Monoclinic LaScO3 from first principles

LaScO3 was modelled from La2O3 (C2/m) by making a 2 + 2 superlattice of La and Lu (11-20) planes, then replacing Lu by Sc.

We optimised the atoms and lattice with plane-wave PBEsol in our DFT code, keeping the symmetry. We then ran the hybrid HSE06 (our DFT code) and r2SCAN (VASP) on the result. For comparison we relaxed it with the machine-learned potential SevenNet-0.

Computing times, on virtual CPUs of a shared AMD EPYC server
Method | k-points | One run
PBEsol (our DFT code) | 4×3×3 | 45 s on 1 CPU
r2SCAN (VASP) | 4×3×3 | not given
TASK (VASP) | 4×3×3 | not given
HISS (our DFT code) | 3×3×3 | 1.7 min on 2 CPUs
HSE06 (our DFT code) | 3×3×3 | 1.7 min on 2 CPUs
SevenNet-0 | n/a | under 1 s on 1 CPU
One run is the wall time to compute the 20-atom cell from scratch, at fixed geometry with those k-points, plus any analysis of its bands, orbitals and charges, which differs between methods. Semilocal runs correct the energies, forces and stresses of HISS (our DFT code) and HSE06 (our DFT code) for a coarse k-mesh, and a single run's time leaves them out.

The HSE06 k-mesh is coarse, which can put its gap about 0.05 eV off.

Monoclinic, P2/c (No. 13), with a = 5.713 Å, b = 7.163 Å, c = 6.514 Å, β = 93.4°
O 2e (0, 0.090, 1/4), 2e (0, 0.673, 1/4), 4g (0.361, 0.102, 0.593), 4g (0.339, 0.354, 0.069)
Sc 4g (0.255, 0.114, 0.887)
La 4g (0.239, 0.358, 0.415)

La has 7 O at 2.26 to 2.82 Å; Sc has 6 O at 2.05 to 2.25 Å.

Property | PBEsol | HSE06 | SevenNet-0 | r2SCAN
Band gap (eV) | 3.37 | 4.89 | n/a | 3.84
Formation energy (eV/atom) | −3.446 | n/a | −3.420 | n/a
Volume per atom (Å³) | 13.31 | n/a | 13.86 | n/a
Harmonic-mean electron mass (m_e) | 1.324 | 1.198 | n/a | 1.274
Highest TO phonon at Γ (cm⁻¹) | 602 | n/a | 585 | n/a

In PBEsol the gap is indirect; the valence edge is mainly O p; the conduction edge is mainly La d and Sc d.

A sample of this composition has been made, with a cell that fits Pnma (Nomura (n.d.)).

At 0 K, PBEsol finds it unstable, with imaginary vibration at the zone centre (down to 68i cm⁻¹).